Relaxed structures: AgHg

In AgHg, every Ag atom was replaced by Ga or Pd. Each began in the structure of AgHg, and the atoms and the lattice relaxed within its symmetry.

AgHg (P213), unstable to distortion according to a learned potential, relaxed in PBE (VASP):
{"group": "P2_13", "cell": {"a": 5.525}, "sites": [["Ag", "4a", 0.1474, 0.3526, 0.6474], ["Hg", "4a", 0.155, 0.155, 0.155]]}

GaHg (P213), relaxed in PBE (VASP):
{"group": "P2_13", "cell": {"a": 5.709}, "sites": [["Ga", "4a", 0.1556, 0.3444, 0.6556], ["Hg", "4a", 0.1661, 0.1661, 0.1661]]}

PdHg (P213), relaxed in PBE (VASP):
{"group": "P2_13", "cell": {"a": 5.316}, "sites": [["Hg", "4a", 0.1564, 0.1564, 0.1564], ["Pd", "4a", 0.1524, 0.3476, 0.6524]]}

GaHg (P213), held on the lattice of AgHg, relaxed in PBE (VASP):
{"group": "P2_13", "cell": {"a": 5.525}, "sites": [["Ga", "4a", 0.1525, 0.3475, 0.6525], ["Hg", "4a", 0.1618, 0.1618, 0.1618]]}
